Relaxed structures: AgInO2

Films of AgInO2 with (10-10) faces were cut to different thicknesses. Each has the bulk's composition, and bare surfaces. The in-plane lattice was held at the bulk's, and all atoms relaxed.

The (10-10) surface of AgInO2 (R-3m), 3.8 Å film, relaxed in r2SCAN (VASP):
16
Lattice="3.2905 0 0 0 18.9592 0 0 0 15.8454" pbc="T T F"
O 1.645 4.015 6.056
In 1.645 16.021 6.482
Ag 1.645 5.843 6.853
In 0 3.072 7.11
O 0 14.816 7.241
O 1.645 1.834 7.629
O 1.645 7.732 7.552
Ag 0 12.779 7.74
Ag 1.645 18.82 8.105
O 0 10.806 8.217
O 0 4.908 8.293
O 1.645 16.783 8.604
In 1.645 9.567 8.736
Ag 0 6.797 8.992
In 0 15.577 9.363
O 0 8.625 9.789

The (10-10) surface of AgInO2 (R-3m), 3.8 Å film, relaxed in PBEsol (VASP):
16
Lattice="3.2855 0 0 0 18.8163 0 0 0 15.8454" pbc="T T F"
O 1.643 3.907 6.171
In 1.643 16.1 6.531
Ag 1.643 5.755 6.904
O 0 14.789 7.082
In 0 2.99 7.236
O 1.643 7.678 7.469
Ag 0 12.784 7.649
O 1.643 1.726 7.745
O 0 10.819 8.1
Ag 1.643 18.577 8.196
O 0 4.867 8.377
In 1.643 9.554 8.61
O 1.643 16.572 8.763
Ag 0 6.789 8.942
In 0 15.261 9.315
O 0 8.637 9.675

The (10-10) surface of AgInO2 (R-3m), 4.7 Å film, relaxed in r2SCAN (VASP):
20
Lattice="3.2905 0 0 0 18.9592 0 0 0 16.7938" pbc="T T F"
O 1.645 4.197 6.41
In 1.645 15.932 6.614
Ag 1.645 6.262 6.677
O 1.645 8.194 6.7
In 0 3.317 7.331
O 0 14.757 7.447
O 0 10.665 7.585
Ag 0 12.643 7.722
O 1.645 2.066 8.16
Ag 1.645 0 8.397
In 1.645 9.48 8.397
O 1.645 16.893 8.634
Ag 0 6.316 9.072
O 0 8.294 9.209
O 0 4.202 9.347
In 0 15.642 9.463
O 1.645 10.765 10.094
Ag 1.645 12.697 10.117
In 1.645 3.027 10.18
O 1.645 14.762 10.383

The (10-10) surface of AgInO2 (R-3m), 4.7 Å film, relaxed in PBEsol (VASP):
20
Lattice="3.2855 0 0 0 18.8163 0 0 0 16.7938" pbc="T T F"
O 1.643 4.169 6.389
In 1.643 15.845 6.63
Ag 1.643 6.206 6.699
O 1.643 8.127 6.7
In 0 3.3 7.328
O 0 14.65 7.44
O 0 10.599 7.596
Ag 0 12.565 7.74
O 1.643 2.035 8.135
Ag 1.643 0 8.397
In 1.643 9.408 8.397
O 1.643 16.781 8.659
Ag 0 6.251 9.053
O 0 8.217 9.198
O 0 4.166 9.354
In 0 15.516 9.466
O 1.643 10.69 10.094
Ag 1.643 12.61 10.095
In 1.643 2.971 10.164
O 1.643 14.648 10.404

The (10-10) surface of AgInO2 (R-3m), 5.7 Å film, relaxed in r2SCAN (VASP):
24
Lattice="3.2905 0 0 0 18.9592 0 0 0 17.7423" pbc="T T F"
O 1.645 7.953 5.482
Ag 1.645 6.018 6.033
O 1.645 3.983 6.396
In 1.645 9.049 7.094
O 0 14.684 7.067
Ag 0 12.594 7.282
In 0 3.25 7.434
O 0 10.557 7.538
In 1.645 15.298 8.092
O 1.645 2.093 8.341
O 0 8.255 8.51
Ag 0 6.214 8.841
Ag 1.645 0.106 8.901
O 1.645 17.024 9.233
O 0 4.227 9.401
In 0 9.98 9.65
O 1.645 14.722 10.205
In 1.645 3.07 10.308
Ag 1.645 12.685 10.461
In 0 16.23 10.648
O 1.645 10.595 10.675
O 0 2.336 11.346
Ag 0 0.302 11.709
O 0 17.326 12.26

The (10-10) surface of AgInO2 (R-3m), 5.7 Å film, relaxed in PBEsol (VASP):
24
Lattice="3.2855 0 0 0 18.8163 0 0 0 17.7423" pbc="T T F"
O 1.643 7.855 5.5
Ag 1.643 5.949 6.088
O 1.643 3.923 6.371
O 0 14.58 7.043
In 1.643 8.98 7.101
Ag 0 12.519 7.293
In 0 3.215 7.439
O 0 10.499 7.516
In 1.643 15.149 8.111
O 1.643 2.064 8.349
O 0 8.2 8.493
Ag 0 6.163 8.768
Ag 1.643 0.109 8.975
O 1.643 16.889 9.249
O 0 4.208 9.393
In 0 9.94 9.631
O 1.643 14.59 10.226
In 1.643 3.057 10.304
Ag 1.643 12.57 10.449
In 0 16.108 10.642
O 1.643 10.508 10.699
O 0 2.35 11.371
Ag 0 0.323 11.654
O 0 17.233 12.242
